Relaxed structures: TiTaRuCo5

One point defect at a time was put into TiTaRuCo5: Ti vacancy; Co vacancy (site 5 of 5). The perfect cell has 32 atoms. Its lattice was held, and the atoms relaxed.

A neutral Ti vacancy in TiTaRuCo5 (Pmm2), 32-atom cell, spin-polarized, relaxed in r2SCAN:
{"group": "Fmm2", "cell": {"a": 7.243, "b": 14.5, "c": 14.494}, "sites": [["Co", "8b", 0.25, 0.25, 0.3715], ["Co", "8c", 0, 0.1211, 0.8707], ["Co", "8c", 0, 0.1237, 0.371], ["Co", "8c", 0, 0.1237, 0.6308], ["Co", "8c", 0, 0.1243, 0.1284], ["Co", "8d", 0.2376, 0, 0.8691], ["Co", "16e", 0.2376, 0.1218, 0.756], ["Co", "16e", 0.2473, 0.1244, 0.4937], ["Ru", "8b", 0.25, 0.25, 0.1266], ["Ru", "8d", 0.2384, 0, 0.6317], ["Ta", "4a", 0, 0, 0.0033], ["Ta", "4a", 0, 0, 0.4948], ["Ta", "8c", 0, 0.2488, 0.9964], ["Ti", "4a", 0, 0, 0.2521], ["Ti", "8c", 0, 0.2461, 0.2526]]}

A neutral Ti vacancy in TiTaRuCo5 (Pmm2), 32-atom cell, spin-polarized, relaxed in PBEsol:
{"group": "Fmm2", "cell": {"a": 7.232, "b": 14.42, "c": 14.433}, "sites": [["Co", "8b", 0.25, 0.25, 0.1271], ["Co", "8c", 0, 0.1203, 0.1305], ["Co", "8c", 0, 0.123, 0.8727], ["Co", "8c", 0, 0.1251, 0.6279], ["Co", "8c", 0, 0.1257, 0.3732], ["Co", "8d", 0.2385, 0, 0.1315], ["Co", "16e", 0.2395, 0.1218, 0.2461], ["Co", "16e", 0.2492, 0.1242, 0.5036], ["Ru", "8b", 0.25, 0.25, 0.3729], ["Ru", "8d", 0.2317, 0, 0.3645], ["Ta", "4a", 0, 0, 0.5079], ["Ta", "4a", 0, 0, 0.9969], ["Ta", "8c", 0, 0.2483, 0.0048], ["Ti", "4a", 0, 0, 0.7464], ["Ti", "8c", 0, 0.2465, 0.7468]]}

A neutral Co vacancy (site 5 of 5) in TiTaRuCo5 (Pmm2), 32-atom cell, spin-polarized, relaxed in r2SCAN:
{"group": "Fmm2", "cell": {"a": 7.243, "b": 14.5, "c": 14.494}, "sites": [["Co", "4a", 0, 0, 0.1175], ["Co", "4a", 0, 0, 0.3827], ["Co", "4a", 0, 0, 0.6159], ["Co", "8b", 0.25, 0.25, 0.2561], ["Co", "8b", 0.25, 0.25, 0.4954], ["Co", "8c", 0, 0.1235, 0.9982], ["Co", "8c", 0, 0.125, 0.4964], ["Co", "8c", 0, 0.2487, 0.6204], ["Co", "8c", 0, 0.2494, 0.3808], ["Co", "8d", 0.2474, 0, 0.2491], ["Co", "8d", 0.2492, 0, 0.0002], ["Ru", "8c", 0, 0.1205, 0.7522], ["Ru", "8c", 0, 0.1249, 0.2538], ["Ta", "16e", 0.2482, 0.1263, 0.1223], ["Ti", "16e", 0.2423, 0.1182, 0.8777]]}

A neutral Co vacancy (site 5 of 5) in TiTaRuCo5 (Pmm2), 32-atom cell, spin-polarized, relaxed in PBEsol:
{"group": "Fmm2", "cell": {"a": 7.232, "b": 14.42, "c": 14.433}, "sites": [["Co", "4a", 0, 0, 0.1309], ["Co", "4a", 0, 0, 0.3715], ["Co", "4a", 0, 0, 0.6314], ["Co", "8b", 0.25, 0.25, 0.2534], ["Co", "8b", 0.25, 0.25, 0.4965], ["Co", "8c", 0, 0.1255, 0.7507], ["Co", "8c", 0, 0.1258, 0.2532], ["Co", "8c", 0, 0.2491, 0.1273], ["Co", "8c", 0, 0.2499, 0.3715], ["Co", "8d", 0.2418, 0, 0.5031], ["Co", "8d", 0.2498, 0, 0.7498], ["Ru", "8c", 0, 0.1188, 0.9968], ["Ru", "8c", 0, 0.1259, 0.4958], ["Ta", "16e", 0.2499, 0.1264, 0.1288], ["Ti", "16e", 0.2457, 0.1215, 0.8709]]}
